Be4Si3GeP2Sb2As4 (P1)

This crystal was derived from Be2Ge2PAs3 (C2) by replacing 33.3% of the As by Sb in an ordered pattern, then rearranging the Be and Ge atoms into a pattern of space group P1, then replacing 75% of the Ge by Si in an ordered pattern.

We optimised the atoms and lattice with plane-wave r2SCAN in VASP. We then ran the hybrid HSE06 (VASP) on the result. For comparison we relaxed it with PBEsol (VASP).

Computing times, on virtual CPUs of a shared Intel Xeon server
Method | k-points | One run
r2SCAN (VASP) | 4×4×4 | not given
r2SCAN (GPAW) | 4×4×4 | 17 min on 8 CPUs
PBEsol (VASP) | 4×4×4 | not given
HSE06 (VASP) | 2×2×2 | not given
B1WC (VASP) | 2×2×2 | not given
One run is the wall time to compute the 16-atom cell from scratch, at fixed geometry with those k-points, plus any analysis of its bands, orbitals and charges, which differs between methods.

Spin-orbit coupling is left out of the properties listed below, though the crystal holds Sb. The formation energy's elemental references include orthorhombic P.

Property | r2SCAN | HSE06 | PBEsol
Band gap (eV) | 0.27 | 0.69 | 0.00
Formation energy (eV/atom) | −0.180 | n/a | −0.109
Volume per atom (Å³) | 19.87 | n/a | 19.63

The r2SCAN gap is so narrow that the bands may be crossed or inverted.

At 0 K, the machine-learned potential MACE-MPA-0 finds no imaginary vibration at the zone centre.

The crystal is triclinic (P1). Its primitive cell in POSCAR format:
Be4Si3GeP2Sb2As4
1.0
-6.0444 -2.7342 0.0424
-3.6091 2.7046 -4.8228
2.4023 -5.4245 -4.8657
Si Be P Ge Sb As
3 4 2 1 2 4
Direct
0.2335 0.4972 0.6345
0.7314 0.031 0.124
0.2476 0.0041 0.3918
0.7557 0.4846 0.3514
0.2564 0.0114 0.8599
0.281 0.461 0.1238
0.7646 0.4932 0.908
0.6222 0.3856 0.1275
0.1397 0.8678 0.6371
0.7608 0.9888 0.6349
0.1377 0.854 0.1155
0.6382 0.4033 0.6317
0.6159 0.858 0.8885
0.1195 0.3816 0.3683
0.1218 0.3668 0.8886
0.6301 0.8557 0.3707